Relaxed structures from a DFT study of interstitial Si in Ge (Fd-3m)

They can include metastable forms and reference structures, such as a clean host or a free molecule. Learned potentials proposed many of the starting structures, and made any amorphous part.

A periodic cell (Ge128Si, charge +2), relaxed in r2SCAN:
129
Lattice="11.353 -11.353 0 11.353 0 11.353 0 -11.353 11.353" pbc="T T T"
Ge 10.644 -9.232 2.144
Ge 7.798 -6.385 2.143
Ge 4.958 -3.547 2.132
Ge 2.129 -0.719 2.133
Ge 12.058 -13.479 3.553
Ge 9.22 -10.642 3.559
Ge 6.388 -7.808 3.559
Ge 3.55 -4.97 3.553
Ge 4.897 -0.778 4.903
Ge 10.641 -12.064 4.97
Ge 7.804 -9.227 4.978
Ge 13.468 -9.232 4.968
Ge 4.967 -6.389 4.969
Ge 10.638 -6.392 4.972
Ge 7.798 -3.562 4.969
Ge 2.128 -3.549 4.959
Ge 12.079 -16.303 6.4
Ge 9.223 -13.474 6.391
Ge 14.881 -13.5 6.4
Ge 6.385 -10.645 6.389
Ge 12.052 -10.644 6.39
Ge 3.556 -7.807 6.39
Ge 9.221 -7.807 6.389
Ge 6.385 -4.977 6.391
Ge 10.647 -14.89 7.803
Ge 7.807 -12.058 7.808
Ge 13.469 -12.067 7.802
Ge 4.975 -9.224 7.807
Ge 10.635 -9.228 7.808
Ge 16.248 -9.228 7.805
Ge 2.142 -6.385 7.802
Ge 7.802 -6.395 7.808
Ge 13.467 -6.387 7.814
Ge 4.963 -3.561 7.802
Ge 10.643 -3.563 7.815
Ge 7.803 -0.781 7.807
Ge 12.088 -19.136 9.248
Ge 9.246 -16.295 9.248
Ge 14.899 -16.32 9.232
Ge 6.391 -13.473 9.225
Ge 12.063 -13.483 9.232
Ge 17.715 -13.507 9.248
Ge 14.874 -10.667 9.249
Ge 3.558 -10.639 9.224
Ge 9.223 -10.646 9.227
Ge 6.385 -7.806 9.228
Ge 12.051 -7.811 9.224
Ge 9.218 -4.978 9.225
Ge 13.481 -14.903 10.646
Ge 4.97 -12.061 10.644
Ge 10.642 -12.064 10.643
Ge 2.141 -9.23 10.649
Ge 7.805 -9.227 10.639
Ge 13.468 -9.222 10.649
Ge 4.967 -6.389 10.642
Ge 10.639 -6.391 10.645
Ge 7.808 -3.562 10.649
Ge 10.651 -17.733 10.653
Ge 7.803 -14.889 10.65
Ge 16.312 -12.072 10.654
Ge 19.158 -9.226 10.718
Ge 16.249 -6.319 10.713
Ge 13.481 -3.549 10.655
Ge 10.71 -0.778 10.713
Ge 12.079 -21.983 12.081
Ge 9.246 -19.136 12.09
Ge 14.899 -19.149 12.064
Ge 6.397 -16.302 12.079
Ge 12.066 -16.316 12.069
Ge 17.728 -16.322 12.063
Ge 3.551 -13.477 12.06
Ge 9.234 -13.482 12.066
Ge 14.893 -13.488 12.069
Ge 20.563 -13.501 12.081
Ge 12.061 -10.654 12.063
Ge 17.715 -10.667 12.09
Ge 6.389 -10.642 12.056
Ge 9.22 -7.811 12.057
Ge 14.881 -7.819 12.081
Ge 12.056 -4.972 12.06
Ge 13.479 -17.741 13.486
Ge 10.643 -14.905 13.488
Ge 16.318 -14.904 13.485
Ge 7.802 -12.067 13.471
Ge 13.481 -12.065 13.486
Ge 19.165 -12.066 13.497
Ge 4.964 -9.229 13.469
Ge 10.647 -9.222 13.47
Ge 16.318 -9.22 13.497
Ge 7.81 -6.384 13.469
Ge 13.48 -6.378 13.486
Ge 10.652 -3.55 13.486
Ge 14.885 -21.982 14.885
Ge 12.06 -19.154 14.904
Ge 17.717 -19.137 14.875
Ge 9.227 -16.321 14.905
Ge 14.892 -16.316 14.898
Ge 20.562 -16.306 14.887
Ge 6.399 -13.496 14.887
Ge 12.066 -13.488 14.899
Ge 17.73 -13.483 14.901
Ge 9.245 -10.664 14.877
Ge 14.9 -10.651 14.902
Ge 12.076 -7.819 14.886
Ge 16.313 -17.733 16.313
Ge 13.479 -14.903 16.325
Ge 19.164 -14.887 16.32
Ge 10.65 -12.07 16.315
Ge 16.323 -12.061 16.324
Ge 7.805 -9.224 16.254
Ge 13.495 -9.22 16.32
Ge 10.71 -6.32 16.257
Ge 17.676 -22.059 17.676
Ge 14.874 -19.136 17.717
Ge 20.64 -19.098 17.678
Ge 12.058 -16.323 17.735
Ge 17.716 -16.295 17.717
Ge 9.245 -13.506 17.719
Ge 14.9 -13.481 17.733
Ge 12.087 -10.665 17.719
Si 19.148 -20.576 19.171
Ge 19.161 -17.67 19.157
Ge 16.32 -14.886 19.166
Ge 13.496 -12.064 19.166
Ge 10.713 -9.223 19.16
Ge 20.639 -22.058 20.638
Ge 17.675 -19.095 20.64
Ge 14.883 -16.302 20.562
Ge 12.078 -13.498 20.564

A periodic cell (Ge128Si), relaxed in r2SCAN:
129
Lattice="11.353 -11.353 0 11.353 0 11.353 0 -11.353 11.353" pbc="T T T"
Ge 10.628 -9.208 2.189
Ge 7.777 -6.362 2.151
Ge 5.037 -3.619 2.17
Ge 2.201 -0.777 2.226
Ge 12.059 -13.495 3.577
Ge 9.224 -10.652 3.571
Ge 6.381 -7.799 3.563
Ge 3.561 -4.987 3.568
Ge 10.647 -12.067 4.985
Ge 7.811 -9.221 4.972
Ge 13.489 -9.223 4.986
Ge 4.966 -6.402 4.994
Ge 10.64 -6.392 4.972
Ge 2.141 -3.551 4.971
Ge 7.819 -3.55 4.988
Ge 4.971 -0.72 4.972
Ge 12.065 -16.306 6.374
Ge 9.226 -13.482 6.399
Ge 14.904 -13.485 6.395
Ge 6.399 -10.643 6.382
Ge 12.065 -10.642 6.398
Ge 3.549 -7.809 6.406
Ge 9.224 -7.806 6.396
Ge 6.387 -4.968 6.394
Ge 10.649 -14.904 7.811
Ge 7.808 -12.061 7.814
Ge 13.485 -12.066 7.813
Ge 4.994 -9.226 7.803
Ge 10.644 -9.225 7.816
Ge 16.324 -9.23 7.811
Ge 2.13 -6.357 7.786
Ge 7.804 -6.388 7.815
Ge 13.48 -6.386 7.815
Ge 4.969 -3.554 7.816
Ge 10.643 -3.574 7.802
Ge 7.773 -0.716 7.784
Ge 12.015 -19.094 9.184
Ge 9.222 -16.313 9.23
Ge 14.898 -16.319 9.227
Ge 6.396 -13.487 9.23
Ge 12.063 -13.481 9.23
Ge 17.735 -13.483 9.226
Ge 3.589 -10.674 9.218
Ge 9.227 -10.644 9.234
Ge 14.9 -10.643 9.23
Ge 6.389 -7.804 9.232
Ge 12.064 -7.808 9.233
Ge 9.222 -4.972 9.228
Ge 2.195 -9.095 10.548
Ge 10.52 -0.768 10.545
Ge 13.483 -14.901 10.649
Ge 16.32 -12.065 10.648
Ge 4.968 -6.385 10.648
Ge 10.643 -6.388 10.649
Ge 7.809 -3.545 10.646
Ge 10.613 -17.729 10.672
Ge 7.809 -14.902 10.653
Ge 4.983 -12.102 10.679
Ge 10.644 -12.066 10.654
Ge 7.808 -9.224 10.651
Ge 13.484 -9.226 10.655
Ge 19.149 -9.196 10.672
Ge 16.319 -6.391 10.653
Ge 13.521 -3.559 10.68
Si 11.212 -21.137 11.318
Ge 1.634 -11.558 11.286
Ge 9.191 -19.125 12.128
Ge 14.913 -19.134 12.109
Ge 6.401 -16.336 12.062
Ge 12.057 -16.313 12.065
Ge 17.741 -16.315 12.065
Ge 9.227 -13.484 12.073
Ge 14.903 -13.483 12.068
Ge 20.558 -13.488 12.105
Ge 6.396 -10.65 12.066
Ge 12.063 -10.645 12.07
Ge 17.729 -10.636 12.065
Ge 9.226 -7.806 12.07
Ge 14.902 -7.808 12.073
Ge 12.072 -4.978 12.064
Ge 3.634 -13.565 12.155
Ge 13.471 -17.725 13.502
Ge 10.643 -14.903 13.495
Ge 16.324 -14.901 13.489
Ge 7.808 -12.068 13.494
Ge 13.484 -12.065 13.488
Ge 19.146 -12.048 13.498
Ge 4.976 -9.236 13.492
Ge 10.645 -9.226 13.491
Ge 16.322 -9.222 13.497
Ge 7.808 -6.382 13.484
Ge 13.489 -6.389 13.495
Ge 10.66 -3.553 13.486
Ge 14.917 -21.99 14.932
Ge 12.072 -19.157 14.924
Ge 17.739 -19.153 14.902
Ge 9.219 -16.318 14.911
Ge 14.905 -16.317 14.912
Ge 20.577 -16.312 14.901
Ge 6.404 -13.494 14.919
Ge 12.064 -13.482 14.907
Ge 17.74 -13.481 14.911
Ge 9.225 -10.646 14.907
Ge 14.902 -10.645 14.907
Ge 12.064 -7.806 14.907
Ge 16.322 -17.741 16.331
Ge 13.483 -14.902 16.328
Ge 19.162 -14.899 16.331
Ge 10.64 -12.071 16.327
Ge 16.323 -12.062 16.327
Ge 7.801 -9.225 16.318
Ge 13.49 -9.22 16.326
Ge 10.645 -6.378 16.317
Ge 17.727 -21.998 17.726
Ge 20.573 -19.15 17.727
Ge 12.062 -16.33 17.734
Ge 17.742 -16.32 17.747
Ge 14.903 -13.482 17.741
Ge 12.064 -10.644 17.728
Ge 14.904 -19.156 17.755
Ge 9.226 -13.486 17.754
Ge 10.639 -9.223 19.139
Ge 19.161 -17.741 19.167
Ge 16.323 -14.902 19.166
Ge 13.481 -12.063 19.152
Ge 20.507 -21.956 20.532
Ge 17.733 -19.156 20.584
Ge 14.906 -16.327 20.584
Ge 12.09 -13.524 20.568

A periodic cell (Ge128Si, charge -1, atomic moments summing to 0.5 μB), relaxed in r2SCAN:
129
Lattice="11.353 -11.353 0 11.353 0 11.353 0 -11.353 11.353" pbc="T T T"
Ge 7.782 -6.364 2.145
Ge 10.631 -9.212 2.206
Ge 5.029 -3.611 2.165
Ge 2.194 -0.774 2.252
Ge 12.054 -13.496 3.587
Ge 9.222 -10.652 3.574
Ge 6.385 -7.8 3.556
Ge 3.557 -4.978 3.563
Ge 10.639 -12.071 4.991
Ge 7.813 -9.223 4.973
Ge 13.491 -9.221 4.99
Ge 4.968 -6.397 4.981
Ge 10.642 -6.395 4.972
Ge 2.137 -3.551 4.976
Ge 7.816 -3.55 4.982
Ge 4.972 -0.718 4.976
Ge 12.068 -16.309 6.375
Ge 9.222 -13.486 6.401
Ge 14.904 -13.484 6.397
Ge 6.401 -10.64 6.377
Ge 12.063 -10.643 6.394
Ge 3.555 -7.805 6.392
Ge 9.223 -7.803 6.399
Ge 6.387 -4.968 6.391
Ge 10.646 -14.908 7.811
Ge 7.803 -12.065 7.814
Ge 13.483 -12.064 7.816
Ge 4.991 -9.231 7.788
Ge 10.645 -9.226 7.817
Ge 16.329 -9.227 7.811
Ge 2.132 -6.364 7.779
Ge 7.802 -6.386 7.821
Ge 13.485 -6.384 7.813
Ge 4.972 -3.553 7.818
Ge 10.648 -3.574 7.788
Ge 7.785 -0.712 7.78
Ge 12.038 -19.104 9.186
Ge 9.223 -16.315 9.233
Ge 14.898 -16.324 9.219
Ge 6.384 -13.476 9.234
Ge 12.065 -13.488 9.23
Ge 17.743 -13.478 9.218
Ge 3.576 -10.65 9.209
Ge 9.22 -10.643 9.232
Ge 14.907 -10.645 9.229
Ge 6.384 -7.814 9.223
Ge 12.063 -7.802 9.231
Ge 9.231 -4.969 9.221
Ge 7.803 -14.9 10.648
Ge 10.645 -12.066 10.65
Ge 13.486 -9.227 10.649
Ge 2.159 -9.139 10.589
Ge 4.963 -6.394 10.645
Ge 16.322 -6.386 10.649
Ge 7.813 -3.546 10.644
Ge 10.559 -0.743 10.592
Ge 10.619 -17.739 10.666
Ge 13.488 -14.908 10.653
Ge 4.96 -12.091 10.675
Ge 16.329 -12.066 10.652
Ge 7.803 -9.226 10.657
Ge 19.162 -9.199 10.667
Ge 10.645 -6.385 10.655
Ge 13.511 -3.542 10.675
Si 11.172 -21.108 11.348
Ge 1.637 -11.569 11.334
Ge 9.199 -19.13 12.126
Ge 14.902 -19.145 12.097
Ge 6.399 -16.332 12.06
Ge 12.052 -16.317 12.063
Ge 17.739 -16.32 12.057
Ge 9.222 -13.482 12.067
Ge 14.906 -13.484 12.068
Ge 20.563 -13.486 12.097
Ge 6.385 -10.654 12.065
Ge 12.065 -10.645 12.068
Ge 17.738 -10.632 12.063
Ge 9.224 -7.804 12.072
Ge 14.901 -7.803 12.067
Ge 12.072 -4.966 12.064
Ge 3.619 -13.553 12.155
Ge 13.472 -17.731 13.496
Ge 10.642 -14.902 13.491
Ge 16.325 -14.907 13.49
Ge 7.805 -12.067 13.492
Ge 13.486 -12.067 13.492
Ge 19.151 -12.053 13.496
Ge 4.97 -9.235 13.491
Ge 10.647 -9.227 13.494
Ge 16.321 -9.223 13.491
Ge 7.803 -6.382 13.488
Ge 13.486 -6.386 13.492
Ge 10.655 -3.551 13.492
Ge 14.918 -21.988 14.939
Ge 12.073 -19.155 14.926
Ge 17.734 -19.156 14.901
Ge 9.219 -16.319 14.909
Ge 14.9 -16.32 14.908
Ge 20.577 -16.314 14.903
Ge 6.398 -13.492 14.916
Ge 12.063 -13.486 14.908
Ge 17.739 -13.48 14.907
Ge 9.223 -10.647 14.907
Ge 14.905 -10.644 14.908
Ge 12.067 -7.803 14.907
Ge 16.322 -17.739 16.33
Ge 13.485 -14.905 16.331
Ge 19.158 -14.902 16.329
Ge 10.644 -12.069 16.329
Ge 16.324 -12.067 16.331
Ge 7.801 -9.225 16.32
Ge 13.488 -9.224 16.329
Ge 10.645 -6.382 16.322
Ge 17.729 -22.001 17.728
Ge 20.57 -19.151 17.732
Ge 12.059 -16.336 17.73
Ge 17.738 -16.318 17.748
Ge 9.224 -13.489 17.745
Ge 14.901 -13.482 17.745
Ge 12.063 -10.643 17.736
Ge 14.906 -19.156 17.753
Ge 10.638 -9.218 19.144
Ge 19.158 -17.739 19.169
Ge 16.321 -14.902 19.172
Ge 13.483 -12.067 19.156
Ge 20.528 -21.972 20.542
Ge 17.736 -19.158 20.586
Ge 14.897 -16.319 20.588
Ge 12.068 -13.514 20.562

A periodic cell (Ge128Si, charge +1, atomic moments summing to 0.5 μB), relaxed in r2SCAN:
129
Lattice="11.353 -11.353 0 11.353 0 11.353 0 -11.353 11.353" pbc="T T T"
Ge 10.636 -9.232 2.136
Ge 7.801 -6.396 2.135
Ge 4.96 -3.554 2.135
Ge 2.118 -0.714 2.136
Ge 9.215 -10.649 3.55
Ge 12.057 -13.486 3.555
Ge 6.379 -7.808 3.554
Ge 3.543 -4.969 3.555
Ge 10.633 -12.07 4.966
Ge 7.795 -9.233 4.966
Ge 13.479 -9.227 4.969
Ge 4.959 -6.393 4.972
Ge 10.64 -6.387 4.97
Ge 2.122 -3.554 4.973
Ge 7.797 -3.554 4.973
Ge 4.961 -0.717 4.974
Ge 12.06 -16.327 6.39
Ge 9.226 -13.509 6.373
Ge 14.896 -13.49 6.387
Ge 12.066 -10.658 6.368
Ge 6.355 -10.638 6.373
Ge 3.536 -7.803 6.39
Ge 9.206 -7.797 6.368
Ge 6.373 -4.968 6.386
Ge 7.707 -12.158 7.735
Ge 10.636 -14.918 7.81
Ge 13.487 -12.062 7.799
Ge 4.949 -9.229 7.809
Ge 10.625 -9.241 7.756
Ge 16.319 -9.225 7.801
Ge 2.117 -6.395 7.818
Ge 7.802 -6.379 7.799
Ge 13.437 -6.429 7.849
Ge 4.961 -3.552 7.811
Ge 10.642 -3.545 7.8
Ge 7.799 -0.715 7.817
Ge 9.145 -10.721 9.093
Ge 12.052 -19.167 9.233
Ge 9.217 -16.329 9.23
Ge 14.894 -16.324 9.223
Ge 6.345 -13.519 9.239
Ge 12.081 -13.5 9.203
Ge 17.729 -13.487 9.228
Ge 14.922 -10.659 9.212
Ge 3.536 -10.646 9.229
Ge 6.366 -7.785 9.204
Ge 9.204 -4.94 9.209
Ge 11.997 -7.866 9.291
Ge 7.795 -14.917 10.65
Ge 4.949 -12.07 10.65
Ge 16.322 -6.384 10.643
Ge 13.485 -3.545 10.644
Ge 10.636 -17.746 10.652
Ge 13.476 -14.917 10.653
Ge 10.625 -12.129 10.654
Ge 16.322 -12.071 10.654
Ge 2.121 -9.231 10.652
Ge 7.737 -9.244 10.657
Ge 13.543 -9.242 10.66
Ge 19.153 -9.231 10.652
Ge 4.95 -6.39 10.652
Ge 10.627 -6.317 10.657
Ge 7.796 -3.543 10.652
Ge 10.636 -0.715 10.651
Si 10.328 -9.527 10.995
Ge 12.053 -22.001 12.067
Ge 9.219 -19.166 12.067
Ge 14.889 -19.163 12.067
Ge 6.379 -16.327 12.072
Ge 12.055 -16.33 12.068
Ge 17.709 -16.304 12.054
Ge 3.538 -13.486 12.072
Ge 9.197 -13.505 12.088
Ge 14.914 -13.511 12.056
Ge 20.568 -13.482 12.068
Ge 6.357 -10.669 12.09
Ge 12.21 -10.733 12.135
Ge 17.735 -10.65 12.069
Ge 14.922 -7.795 12.077
Ge 9.135 -7.647 12.134
Ge 12.072 -4.94 12.077
Ge 13.473 -17.748 13.491
Ge 10.636 -14.919 13.492
Ge 16.308 -14.913 13.502
Ge 7.791 -12.076 13.495
Ge 19.15 -12.069 13.491
Ge 4.945 -9.232 13.493
Ge 16.323 -9.233 13.492
Ge 13.487 -6.379 13.479
Ge 10.635 -3.542 13.491
Ge 13.555 -12.167 13.587
Ge 10.623 -9.245 13.551
Ge 7.698 -6.312 13.588
Ge 14.889 -22.007 14.91
Ge 12.053 -19.165 14.905
Ge 17.693 -19.18 14.943
Ge 9.212 -16.327 14.908
Ge 14.886 -16.333 14.913
Ge 20.581 -16.305 14.927
Ge 6.373 -13.492 14.91
Ge 12.041 -13.524 14.943
Ge 17.732 -13.488 14.905
Ge 9.193 -10.673 14.929
Ge 14.913 -10.639 14.929
Ge 12.08 -7.785 14.914
Ge 19.14 -14.912 16.332
Ge 10.638 -12.072 16.34
Ge 16.309 -12.081 16.332
Ge 7.794 -9.231 16.34
Ge 13.476 -9.231 16.334
Ge 10.635 -6.393 16.335
Ge 16.29 -17.748 16.351
Ge 13.474 -14.93 16.351
Ge 17.731 -22.007 17.747
Ge 20.571 -19.165 17.749
Ge 9.21 -13.486 17.745
Ge 12.056 -10.647 17.748
Ge 14.871 -19.161 17.763
Ge 12.057 -16.344 17.763
Ge 17.725 -16.331 17.751
Ge 14.887 -13.493 17.752
Ge 19.15 -17.747 19.166
Ge 16.29 -14.93 19.169
Ge 13.474 -12.069 19.167
Ge 10.636 -9.232 19.168
Ge 20.569 -22.002 20.584
Ge 17.734 -19.167 20.583
Ge 14.872 -16.346 20.579
Ge 12.053 -13.485 20.583

A periodic cell (Ge54Si), relaxed in r2SCAN:
55
Lattice="8.5147 -8.5147 0 8.5147 0 8.5147 0 -8.5147 8.5147" pbc="T T T"
Ge 6.079 -5.266 1.02
Ge 4.912 -3.432 2.15
Ge 2.173 -0.65 2.096
Ge 7.911 -6.427 2.154
Si 4.561 -6.781 2.568
Ge 9.254 -10.597 3.504
Ge 6.567 -7.877 3.624
Ge 3.461 -4.773 3.621
Ge 10.672 -6.349 4.943
Ge 7.829 -3.51 4.926
Ge 4.991 -0.664 4.936
Ge 7.888 -9.336 5.049
Ge 4.948 -6.393 4.966
Ge 2.007 -3.446 5.045
Ge 9.151 -13.445 6.446
Ge 12.091 -10.612 6.352
Ge 3.541 -7.796 6.374
Ge 9.241 -7.766 6.357
Ge 6.411 -4.926 6.359
Ge 6.403 -10.703 6.452
Ge 10.531 -9.328 7.711
Ge 13.447 -6.407 7.687
Ge 5.004 -9.175 7.755
Ge 2.16 -6.331 7.754
Ge 7.831 -6.339 7.774
Ge 4.999 -3.507 7.773
Ge 10.683 -3.482 7.765
Ge 7.854 -0.653 7.763
Ge 7.583 -12.269 7.968
Ge 11.974 -7.877 9.026
Ge 9.299 -16.282 9.185
Ge 12.089 -13.438 9.193
Ge 9.133 -10.72 9.183
Ge 3.572 -10.553 9.185
Ge 14.954 -10.6 9.177
Ge 6.414 -7.762 9.194
Ge 9.251 -4.896 9.18
Ge 10.653 -12.028 10.594
Ge 7.825 -9.201 10.593
Ge 13.467 -9.218 10.615
Ge 10.633 -6.385 10.612
Ge 4.998 -6.338 10.602
Ge 7.83 -3.504 10.586
Ge 12.1 -16.265 12.042
Ge 14.935 -13.434 12.026
Ge 6.41 -10.59 12.049
Ge 12.061 -10.617 12.044
Ge 9.236 -7.792 12.041
Ge 9.266 -13.444 12.052
Ge 13.513 -12.015 13.431
Ge 10.653 -9.198 13.446
Ge 7.84 -6.34 13.43
Ge 14.947 -16.286 14.847
Ge 12.083 -13.419 14.851
Ge 9.245 -10.608 14.872

A periodic cell (Ge54Si, charge +1, atomic moments summing to 0.5 μB), relaxed in r2SCAN:
55
Lattice="8.5147 -8.5147 0 8.5147 0 8.5147 0 -8.5147 8.5147" pbc="T T T"
Ge 7.829 -6.381 2.091
Ge 4.992 -3.548 2.091
Ge 2.145 -0.713 2.088
Ge 9.262 -10.638 3.547
Ge 6.383 -7.774 3.509
Ge 3.606 -4.999 3.509
Ge 7.813 -9.155 4.933
Ge 5.004 -6.377 4.938
Ge 10.657 -6.395 4.929
Ge 2.233 -3.565 4.931
Ge 7.822 -3.553 4.937
Ge 4.984 -0.718 4.928
Si 7.804 -12.085 5.088
Ge 3.567 -7.808 6.331
Ge 9.321 -13.567 6.397
Ge 6.321 -10.574 6.401
Ge 12.103 -10.636 6.387
Ge 9.254 -7.791 6.388
Ge 6.411 -4.965 6.372
Ge 7.822 -12.072 7.813
Ge 4.91 -9.152 7.837
Ge 10.669 -9.225 7.776
Ge 2.223 -6.464 7.836
Ge 7.824 -6.38 7.783
Ge 13.485 -6.405 7.782
Ge 10.644 -3.556 7.789
Ge 4.998 -3.55 7.784
Ge 7.818 -0.727 7.787
Ge 9.227 -16.335 9.21
Ge 6.385 -13.503 9.204
Ge 12.091 -13.468 9.206
Ge 3.552 -10.663 9.21
Ge 9.255 -10.636 9.207
Ge 14.904 -10.638 9.219
Ge 6.422 -7.801 9.207
Ge 12.077 -7.817 9.21
Ge 9.251 -4.992 9.219
Ge 10.648 -12.075 10.61
Ge 7.817 -9.244 10.609
Ge 13.487 -9.225 10.628
Ge 4.961 -6.417 10.581
Ge 10.669 -6.406 10.625
Ge 7.817 -3.56 10.592
Ge 12.075 -16.331 12.045
Ge 9.239 -13.486 12.042
Ge 14.877 -13.528 12.043
Ge 6.404 -10.654 12.04
Ge 12.04 -10.635 12.03
Ge 9.258 -7.851 12.026
Ge 7.822 -6.472 13.449
Ge 13.417 -12.075 13.451
Ge 10.644 -9.246 13.454
Ge 14.898 -16.351 14.905
Ge 12.05 -13.508 14.909
Ge 9.233 -10.655 14.89

A periodic cell (Ge54Si, charge +1, atomic moments summing to 0.5 μB), relaxed in r2SCAN:
55
Lattice="8.5147 -8.5147 0 8.5147 0 8.5147 0 -8.5147 8.5147" pbc="T T T"
Ge 2.046 -0.753 1.985
Ge 7.804 -6.399 2.11
Ge 4.962 -3.558 2.116
Ge 9.223 -10.64 3.545
Ge 6.387 -7.806 3.541
Ge 3.546 -4.969 3.539
Ge 7.807 -9.223 4.941
Ge 4.965 -6.387 4.943
Ge 10.593 -6.35 4.929
Ge 2.126 -3.552 4.938
Ge 4.96 -0.803 4.924
Ge 7.8 -3.571 4.951
Ge 9.229 -13.473 6.378
Ge 12.052 -10.672 6.392
Ge 6.408 -10.633 6.417
Ge 3.554 -7.799 6.375
Ge 9.24 -7.816 6.389
Ge 6.381 -4.979 6.379
Ge 7.756 -0.666 7.705
Ge 7.812 -12.071 7.803
Ge 4.969 -9.215 7.78
Ge 10.654 -9.233 7.795
Ge 2.127 -6.383 7.774
Ge 7.801 -6.393 7.78
Ge 4.967 -3.559 7.788
Ge 10.547 -3.434 7.843
Ge 13.466 -6.372 7.861
Ge 9.179 -16.308 9.151
Ge 6.4 -13.477 9.24
Ge 12.045 -13.473 9.211
Ge 3.576 -10.64 9.207
Ge 9.232 -10.646 9.215
Ge 14.897 -10.603 9.159
Ge 6.415 -7.848 9.215
Ge 12.051 -7.819 9.243
Ge 9.223 -4.987 9.2
Ge 7.837 -3.479 10.524
Ge 10.648 -12.059 10.625
Ge 7.819 -9.25 10.633
Ge 13.493 -9.228 10.625
Ge 4.967 -6.384 10.576
Ge 10.641 -6.382 10.629
Ge 12.005 -16.499 11.975
Ge 9.205 -13.459 12.028
Ge 15.007 -13.394 11.985
Ge 6.41 -10.686 12.049
Ge 12.049 -10.628 12.044
Ge 9.233 -7.812 12.045
Si 13.122 -14.648 13.21
Ge 7.836 -6.371 13.441
Ge 13.484 -11.999 13.468
Ge 10.647 -9.212 13.462
Ge 14.804 -16.25 14.811
Ge 9.184 -10.604 14.866
Ge 12.014 -13.392 15.049

A periodic cell (Ge54Si, charge +2), relaxed in HSE06:
55
Lattice="8.5147 -8.5147 0 8.5147 0 8.5147 0 -8.5147 8.5147" pbc="T T T"
Ge 2.077 -0.761 2.034
Ge 7.797 -6.396 2.13
Ge 4.959 -3.553 2.131
Ge 9.226 -10.643 3.565
Ge 6.385 -7.806 3.553
Ge 3.55 -4.968 3.553
Ge 4.969 -6.385 4.95
Ge 7.801 -9.224 4.95
Ge 10.582 -6.386 4.965
Ge 2.132 -3.552 4.95
Ge 7.786 -3.563 4.966
Ge 4.965 -0.764 4.966
Ge 9.24 -13.462 6.411
Ge 12.041 -10.659 6.413
Ge 6.407 -10.631 6.413
Ge 3.562 -7.793 6.382
Ge 9.21 -7.83 6.414
Ge 6.376 -4.978 6.385
Ge 7.812 -12.058 7.81
Ge 4.969 -9.208 7.789
Ge 10.634 -9.236 7.813
Ge 2.147 -6.386 7.79
Ge 7.79 -6.387 7.793
Ge 4.967 -3.565 7.792
Ge 7.882 -0.781 7.849
Ge 13.481 -6.387 7.869
Ge 10.568 -3.464 7.853
Ge 9.225 -16.284 9.211
Ge 6.408 -13.459 9.25
Ge 12.043 -13.462 9.23
Ge 3.585 -10.641 9.213
Ge 9.223 -10.646 9.237
Ge 14.867 -10.64 9.211
Ge 6.408 -7.828 9.231
Ge 12.039 -7.828 9.248
Ge 9.226 -4.999 9.213
Ge 10.634 -12.058 10.646
Ge 7.813 -9.235 10.647
Ge 13.489 -9.22 10.645
Ge 4.965 -6.391 10.601
Ge 10.648 -6.377 10.645
Ge 7.851 -3.497 10.558
Ge 11.988 -16.393 12.009
Ge 9.2 -13.464 12.05
Ge 14.977 -13.414 12.009
Ge 12.047 -10.628 12.049
Ge 9.246 -7.825 12.05
Ge 6.401 -10.662 12.052
Si 13.467 -14.898 13.504
Ge 13.48 -12.012 13.481
Ge 10.665 -9.209 13.478
Ge 7.863 -6.393 13.48
Ge 9.226 -10.64 14.858
Ge 14.956 -16.373 14.962
Ge 12.002 -13.425 14.969

A periodic cell (Ge54Si, charge +1, net moment 1 μB), relaxed in HSE06:
55
Lattice="8.5147 -8.5147 0 8.5147 0 8.5147 0 -8.5147 8.5147" pbc="T T T"
Ge 7.789 -6.383 2.116
Ge 4.952 -3.546 2.115
Ge 2.116 -0.704 2.117
Ge 9.221 -10.629 3.553
Ge 6.386 -7.794 3.567
Ge 3.543 -4.949 3.567
Ge 7.802 -9.219 4.96
Ge 4.963 -6.372 4.959
Ge 10.63 -6.39 4.954
Ge 7.781 -3.555 4.964
Ge 2.118 -3.533 4.958
Ge 4.946 -0.705 4.954
Ge 9.234 -13.479 6.383
Ge 12.061 -10.651 6.383
Ge 6.37 -10.617 6.384
Ge 3.556 -7.776 6.404
Ge 9.202 -7.791 6.384
Ge 6.373 -4.964 6.398
Ge 7.703 -12.149 7.731
Ge 4.946 -9.222 7.808
Ge 10.611 -9.241 7.758
Ge 13.389 -6.456 7.846
Ge 2.112 -6.388 7.809
Ge 7.8 -6.369 7.799
Ge 4.967 -3.537 7.8
Ge 10.633 -3.536 7.801
Ge 7.796 -0.701 7.802
Ge 9.13 -10.722 9.116
Ge 9.21 -16.317 9.231
Ge 6.324 -13.526 9.232
Ge 12.078 -13.495 9.206
Ge 14.913 -10.651 9.223
Ge 3.533 -10.639 9.23
Ge 6.356 -7.77 9.206
Ge 9.2 -4.934 9.221
Ge 11.974 -7.877 9.313
Ge 10.619 -12.11 10.632
Ge 7.737 -9.233 10.631
Ge 4.941 -6.394 10.633
Ge 7.807 -3.528 10.642
Ge 13.521 -9.246 10.66
Ge 10.605 -6.325 10.657
Si 10.369 -9.466 10.971
Ge 14.887 -13.475 12.034
Ge 12.044 -16.321 12.062
Ge 9.195 -13.488 12.083
Ge 6.362 -10.657 12.083
Ge 12.166 -10.727 12.138
Ge 9.12 -7.675 12.138
Ge 10.617 -9.233 13.543
Ge 13.54 -12.172 13.569
Ge 7.675 -6.304 13.572
Ge 14.841 -16.341 14.943
Ge 12.021 -13.52 14.942
Ge 9.183 -10.666 14.92
